Computed properties of ScTlTe3 (Cmc21)

This crystal was built from ScInTe3 (Cmc21) by replacing In by Tl.

r2SCAN+D3(BJ): meta-GGA DFT (VASP), gave the structure
rev-vdW-DF2: plane-wave DFT (VASP), relaxed for itself
TASK: meta-GGA DFT (VASP), at the r2SCAN+D3(BJ) geometry
LDA: all-electron DFT (FLEUR), at the r2SCAN+D3(BJ) geometry

Computing times, on virtual CPUs of a shared AMD EPYC server
Method | k-points | One run
r2SCAN+D3(BJ) (VASP) | 7×4×7 | not given
r2SCAN+D3(BJ) (GPAW) | 7×4×7 | 12 min on 8 CPUs
rev-vdW-DF2 (VASP) | 7×4×7 | not given
LDA (FLEUR) | 7×4×7 | not given
r2SCAN+rVV10 (VASP) | 7×4×7 | not given
TASK (VASP) | 7×4×7 | not given
One run is the wall time to compute the 10-atom cell from scratch, at fixed geometry with those k-points, plus any analysis of its bands, orbitals and charges, which differs between methods.

Spin-orbit coupling is left out of the properties listed below, though the crystal holds Te and Tl. TASK is a meta-GGA for band gaps, whose exchange depends strongly on the kinetic energy density, with LDA correlation. The density of states is a broadened average over interpolated bands, and can be 20% or more from the value at the Fermi level itself.

Property | r2SCAN+D3(BJ) | rev-vdW-DF2 | TASK | LDA
Band gap (eV) | 0.00 | 0.00 | 0.18 | 0.00
Formation energy (eV/atom) | −0.751 | −0.599 | n/a | n/a
Volume per atom (Å³) | 33.37 | 32.92 | n/a | n/a
Density of states at E_F (states/eV per atom) | 0.07 | 0.23 | n/a | 0.14

It has no band gap in r2SCAN+D3(BJ).

The crystal is orthorhombic, Cmc21 (No. 36), with a = 4.316 Å, b = 21.688 Å, c = 7.130 Å. Its sites are Sc 4a (0, 0.1697, 0.000); Tl 4a (0, 0.6176, 0.427); Te 4a (0, 0.0578, 0.231), 4a (0, 0.7338, 0.212), 4a (0, 0.3986, 0.317).